Relaxed structures: HfRh5

In HfRh5, every Rh atom was replaced by Co, Ni, Pd or Au. Each began in the structure of HfRh5, and the atoms and the lattice relaxed within its symmetry.

HfCo5 (Cmmm), spin-polarized, relaxed in PBEsol:
{"group": "Cmmm", "cell": {"a": 3.592, "b": 10.915, "c": 3.593}, "sites": [["Co", "2c", 0, 0.5, 0.5], ["Co", "4i", 0, 0.321, 0], ["Co", "4j", 0, 0.179, 0.5], ["Hf", "2a", 0, 0, 0]]}

HfNi5 (Cmmm), relaxed in r2SCAN:
{"group": "Cmmm", "cell": {"a": 3.646, "b": 10.71, "c": 3.654}, "sites": [["Hf", "2a", 0, 0, 0], ["Ni", "2c", 0, 0.5, 0.5], ["Ni", "4i", 0, 0.328, 0], ["Ni", "4j", 0, 0.1748, 0.5]]}

HfNi5 (Cmmm), relaxed in PBEsol:
{"group": "Cmmm", "cell": {"a": 3.635, "b": 10.687, "c": 3.638}, "sites": [["Hf", "2a", 0, 0, 0], ["Ni", "2c", 0, 0.5, 0.5], ["Ni", "4i", 0, 0.3282, 0], ["Ni", "4j", 0, 0.1745, 0.5]]}

HfAu5 (Cmmm), relaxed in PBEsol:
{"group": "Cmmm", "cell": {"a": 4.321, "b": 12.046, "c": 4.047}, "sites": [["Au", "2c", 0, 0.5, 0.5], ["Au", "4i", 0, 0.3368, 0], ["Au", "4j", 0, 0.1649, 0.5], ["Hf", "2a", 0, 0, 0]]}

HfAu5 (Cmmm), held on the lattice of HfRh5, relaxed in r2SCAN:
{"group": "Cmmm", "cell": {"a": 3.868, "b": 11.74, "c": 3.868}, "sites": [["Au", "2c", 0, 0.5, 0.5], ["Au", "4i", 0, 0.335, 0], ["Au", "4j", 0, 0.1655, 0.5], ["Hf", "2a", 0, 0, 0]]}

HfAu5 (Cmmm), held on the lattice of HfRh5, relaxed in PBEsol:
{"group": "Cmmm", "cell": {"a": 3.85, "b": 11.681, "c": 3.843}, "sites": [["Au", "2c", 0, 0.5, 0.5], ["Au", "4i", 0, 0.335, 0], ["Au", "4j", 0, 0.1656, 0.5], ["Hf", "2a", 0, 0, 0]]}
